Relaxed structures: Ga3AlP2Sb2

One point defect at a time was put into Ga3AlP2Sb2: Ga-on-Al antisite; Sb-on-P antisite (next to 2 Al and 2 Ga); Sb vacancy (next to 4 Ga). The perfect cell has 32 atoms. Its lattice was held, and the atoms relaxed.

A neutral Ga-on-Al antisite in Ga3AlP2Sb2 (Pmm2), 32-atom cell, relaxed in r2SCAN:
{"group": "Fmm2", "cell": {"a": 8.194, "b": 16.386, "c": 23.26}, "sites": [["Al", "4a", 0, 0, 0.4929], ["Al", "8c", 0, 0.2498, 0.4926], ["Ga", "4a", 0, 0, 0.2435], ["Ga", "4a", 0, 0, 0.7434], ["Ga", "4a", 0, 0, 0.9944], ["Ga", "8c", 0, 0.2499, 0.2435], ["Ga", "16e", 0.2496, 0.1246, 0.8812], ["Ga", "16e", 0.25, 0.1249, 0.6317], ["P", "8b", 0.25, 0.25, 0.1877], ["P", "8b", 0.25, 0.25, 0.4373], ["P", "8d", 0.2489, 0, 0.9378], ["P", "8d", 0.2499, 0, 0.1876], ["Sb", "8c", 0, 0.1248, 0.3125], ["Sb", "8c", 0, 0.125, 0.8123], ["Sb", "8c", 0, 0.125, 0.5629], ["Sb", "8c", 0, 0.1256, 0.0628]]}

A neutral Ga-on-Al antisite in Ga3AlP2Sb2 (Pmm2), 32-atom cell, relaxed in PBEsol:
{"group": "Fmm2", "cell": {"a": 8.172, "b": 16.333, "c": 23.18}, "sites": [["Al", "4a", 0, 0, 0.4927], ["Al", "8c", 0, 0.2497, 0.4925], ["Ga", "4a", 0, 0, 0.2433], ["Ga", "4a", 0, 0, 0.7432], ["Ga", "4a", 0, 0, 0.9944], ["Ga", "8c", 0, 0.2499, 0.2434], ["Ga", "16e", 0.2495, 0.1246, 0.8813], ["Ga", "16e", 0.25, 0.1249, 0.1319], ["P", "8b", 0.25, 0.25, 0.1877], ["P", "8b", 0.25, 0.25, 0.4372], ["P", "8d", 0.2484, 0, 0.9378], ["P", "8d", 0.2499, 0, 0.1877], ["Sb", "8c", 0, 0.1248, 0.3125], ["Sb", "8c", 0, 0.125, 0.563], ["Sb", "8c", 0, 0.125, 0.8122], ["Sb", "8c", 0, 0.1256, 0.0629]]}

A neutral Sb-on-P antisite (next to 2 Al and 2 Ga) in Ga3AlP2Sb2 (Pmm2), 32-atom cell, relaxed in r2SCAN:
{"group": "Fmm2", "cell": {"a": 8.194, "b": 16.386, "c": 23.26}, "sites": [["Al", "8b", 0.25, 0.25, 0.2429], ["Al", "8d", 0.2311, 0, 0.7479], ["Ga", "8b", 0.25, 0.25, 0.4919], ["Ga", "8c", 0, 0.1238, 0.6309], ["Ga", "8c", 0, 0.1241, 0.3822], ["Ga", "8c", 0, 0.1269, 0.8831], ["Ga", "8c", 0, 0.1358, 0.1268], ["Ga", "8d", 0.2477, 0, 0.9936], ["P", "4a", 0, 0, 0.4385], ["P", "4a", 0, 0, 0.6869], ["P", "4a", 0, 0, 0.9373], ["P", "8c", 0, 0.2463, 0.6875], ["P", "8c", 0, 0.2494, 0.4376], ["Sb", "4a", 0, 0, 0.1872], ["Sb", "16e", 0.2476, 0.1265, 0.5609], ["Sb", "16e", 0.2481, 0.1267, 0.8145]]}

A neutral Sb-on-P antisite (next to 2 Al and 2 Ga) in Ga3AlP2Sb2 (Pmm2), 32-atom cell, relaxed in PBEsol:
{"group": "Fmm2", "cell": {"a": 8.172, "b": 16.333, "c": 23.18}, "sites": [["Al", "8b", 0.25, 0.25, 0.2428], ["Al", "8d", 0.2307, 0, 0.7479], ["Ga", "8b", 0.25, 0.25, 0.4917], ["Ga", "8c", 0, 0.1237, 0.6309], ["Ga", "8c", 0, 0.124, 0.3824], ["Ga", "8c", 0, 0.1269, 0.8832], ["Ga", "8c", 0, 0.136, 0.1268], ["Ga", "8d", 0.2476, 0, 0.9935], ["P", "4a", 0, 0, 0.4387], ["P", "4a", 0, 0, 0.6865], ["P", "4a", 0, 0, 0.9372], ["P", "8c", 0, 0.2462, 0.6875], ["P", "8c", 0, 0.2494, 0.4376], ["Sb", "4a", 0, 0, 0.1872], ["Sb", "16e", 0.2475, 0.1265, 0.5608], ["Sb", "16e", 0.2482, 0.1268, 0.8146]]}

A neutral Sb vacancy (next to 4 Ga) in Ga3AlP2Sb2 (Pmm2), 32-atom cell, relaxed in r2SCAN:
{"group": "Fmm2", "cell": {"a": 8.194, "b": 16.386, "c": 23.26}, "sites": [["Al", "8c", 0, 0.1249, 0.6195], ["Al", "8c", 0, 0.1278, 0.1168], ["Ga", "8b", 0.25, 0.25, 0.0018], ["Ga", "8b", 0.25, 0.25, 0.2603], ["Ga", "8c", 0, 0.0854, 0.8689], ["Ga", "8c", 0, 0.1329, 0.3685], ["Ga", "8d", 0.2404, 0, 0.2555], ["Ga", "8d", 0.2413, 0, 0.5103], ["P", "16e", 0.2478, 0.1276, 0.5621], ["P", "16e", 0.249, 0.1217, 0.3139], ["Sb", "4a", 0, 0, 0.1831], ["Sb", "4a", 0, 0, 0.4356], ["Sb", "4a", 0, 0, 0.6897], ["Sb", "8c", 0, 0.23, 0.9332], ["Sb", "8c", 0, 0.2493, 0.1902]]}

A neutral Sb vacancy (next to 4 Ga) in Ga3AlP2Sb2 (Pmm2), 32-atom cell, relaxed in PBEsol:
{"group": "Fmm2", "cell": {"a": 8.172, "b": 16.333, "c": 23.18}, "sites": [["Al", "8c", 0, 0.1246, 0.6193], ["Al", "8c", 0, 0.1282, 0.1165], ["Ga", "8b", 0.25, 0.25, 0.0016], ["Ga", "8b", 0.25, 0.25, 0.2608], ["Ga", "8c", 0, 0.0846, 0.8696], ["Ga", "8c", 0, 0.1332, 0.3685], ["Ga", "8d", 0.2399, 0, 0.2558], ["Ga", "8d", 0.2436, 0, 0.5096], ["P", "16e", 0.2479, 0.1277, 0.5617], ["P", "16e", 0.2497, 0.1217, 0.3143], ["Sb", "4a", 0, 0, 0.1829], ["Sb", "4a", 0, 0, 0.4354], ["Sb", "4a", 0, 0, 0.6902], ["Sb", "8c", 0, 0.2293, 0.9328], ["Sb", "8c", 0, 0.2493, 0.1905]]}
